Trigonal BaSrAg2Ga2 from first principles

This crystal was built from BaSrPd2Ga2 (P-3m1) by replacing Pd by Ag.

We optimised the atoms and lattice with plane-wave r2SCAN in our DFT code, keeping the symmetry. For comparison we relaxed it with the hybrid HSE06 (our DFT code).

Computing times, on virtual CPUs of a shared AMD EPYC server
Method | k-points | One run
r2SCAN (our DFT code) | 9×9×4 | 51 s on 1 CPU
r2SCAN+SOC (our DFT code) | 9×9×4 | 77 s on 1 CPU
SCAN+rVV10 (VASP) | 9×9×4 | not given
HSE06 (our DFT code) | 7×7×3 | 29 s on 4 CPUs
One run is the wall time to compute the 6-atom cell from scratch, at fixed geometry with those k-points, plus any analysis of its bands, orbitals and charges, which differs between methods.

The plasma energy is the unscreened one, from the bands' slopes on the Fermi surface, which was sampled on a fine grid of its own, and not on the k-mesh. It is not the plasmon's energy, which is shifted by transitions between bands. Among metals that have been measured, Drude fits to optical data mostly come within 10% of such values for simple and noble metals. They are up to about 40% lower for transition metals and their compounds, and lower still for strongly correlated ones. The mean over directions is a root mean square, and can be far from the value in any one direction: here the values in the basal plane and along c differ by a factor of up to 1.7. The product ρλ of resistivity and mean free path follows from the Fermi surface alone, which was sampled on a fine grid of its own, and not on the k-mesh. It assumes one mean free path λ for all electrons, and gives neither ρ nor λ by itself. The smaller it is, the less resistivity a thin film's or wire's surfaces add. As a guide to real films it is rough: among metals that have been measured, fits to resistivity against thickness match it for some, and are larger for most, at times tenfold. The mean over directions is a harmonic one, and can be far from the value in any one direction: here the values in the basal plane and along c differ by a factor of up to 2.9. HSE06 tends to make a metal's bands too wide and its moments too large, so a GGA is often nearer to measurement.

Trigonal, P-3m1 (No. 164), with a = 4.639 Å, c = 8.890 Å
Ga 2d (2/3, 1/3, 0.268)
Sr 1b (0, 0, 1/2)
Ag 2d (1/3, 2/3, 0.270)
Ba 1a (0, 0, 0)

At 0 K, PBEsol in our DFT code finds an imaginary vibration in a supercell of 192 atoms, which may only come from too few k-points, though HSE06 finds no imaginary vibration at the zone centre.

Formation energy (eV/atom): r2SCAN gives −0.345, HSE06 gives −0.305
Volume per atom (Å³): r2SCAN gives 27.62, HSE06 gives 28.27
Drude plasma energy (mean over directions), in eV: r2SCAN gives 4.48
Resistivity times mean free path, ρλ (mean over directions), in 10⁻¹⁶ Ω m²: r2SCAN gives 14.8

It has no band gap in r2SCAN. It has none in HSE06 either. Local-orbital LDA in the program SIESTA disagrees on the volume per atom, giving 25.28 Å³.